Computed properties of PdRh3Ni (Cm)

PdRh3Ni was derived from Rh4Ni (I4/m) by replacing 25% of the Rh by Pd in an ordered pattern.

Method
The geometry is from r2SCAN (VASP, 450 eV cutoff) under symmetry constraints. Values from PBEsol (VASP) and the machine-learned potential SevenNet-l3i5 follow a separate relaxation.

Computing times, on virtual CPUs of a shared AMD EPYC server
Method | k-points | One run
r2SCAN (VASP) | 12×12×12 | not given
PBEsol (VASP) | 12×12×12 | not given
SevenNet-l3i5 | n/a | under 1 s on 1 CPU
PBEsol+DMFT (w2dynamics) | 10×10×10 | 19 min on 16 CPUs
One run is the wall time to compute the 5-atom cell from scratch, at fixed geometry with those k-points, plus any analysis of its bands, orbitals and charges, which differs between methods. DMFT's k-points and times are for primitive cells, which can have fewer atoms, and one run covers its bands and all the iterations of its loop.

The properties listed below are for a state with no moment on Ni. The density of states is a broadened average over interpolated bands, and can be 20% or more from the value at the Fermi level itself.

Properties
Property | r2SCAN | PBEsol | SevenNet-l3i5
Formation energy (eV/atom) | 0.081 | 0.066 | 0.080
Volume per atom (Å³) | 13.40 | 13.13 | 13.98
Bulk modulus (GPa) | n/a | n/a | 239
Density of states within 0.4 eV of E_F (states/eV per atom) | 1.57 | 1.61 | n/a

It has no band gap in r2SCAN, and the states at the Fermi level are mainly Rh d and Ni d. Dynamical mean-field theory (PBEsol+DMFT in w2dynamics; U = 8.5 eV and J = 0.93 eV on Ni d; U = 5.1 eV and J = 0.7 eV on Pd d; U = 4.5 eV and J = 0.67 eV on Rh d) describes the paramagnet at 600 K. Such results depend on U and J. The paramagnet is a Fermi liquid. It has a mass enhancement of 1.5 and no large unscreened d moment.

Stability
At 0 K, SevenNet-l3i5 finds no imaginary vibration in a supercell of 40 atoms. In r2SCAN it is unstable against its elements.

Structure
The crystal is monoclinic (Cm). Its primitive cell in fractional coordinates:
a, b, c = 4.608, 4.608, 4.631 Å; α, β, γ = 99.57°, 99.55°, 131.77°
Ni 0.002 0.9992 0.0012
Pd 0.2033 0.3971 0.6004
Rh 0.7955 0.5982 0.3937
Rh 0.6038 0.2038 0.8076
Rh 0.3954 0.8016 0.1971